Relaxed structures: TaPd3

In TaPd3, every Pd atom was replaced by Ni or Ga. Each began in the structure of TaPd3, and the atoms and the lattice relaxed within its symmetry.

TaGa3 (I4/mmm), relaxed in PBEsol (VASP):
{"group": "I4/mmm", "cell": {"a": 3.777, "c": 8.636}, "sites": [["Ga", "2b", 0, 0, 0.5], ["Ga", "4d", 0, 0.5, 0.25], ["Ta", "2a", 0, 0, 0]]}

TaNi3 (I4/mmm), held on the lattice of TaPd3, spin-polarized, relaxed in PBEsol (VASP):
{"group": "I4/mmm", "cell": {"a": 3.874, "c": 7.958}, "sites": [["Ni", "2b", 0, 0, 0.5], ["Ni", "4d", 0, 0.5, 0.25], ["Ta", "2a", 0, 0, 0]]}
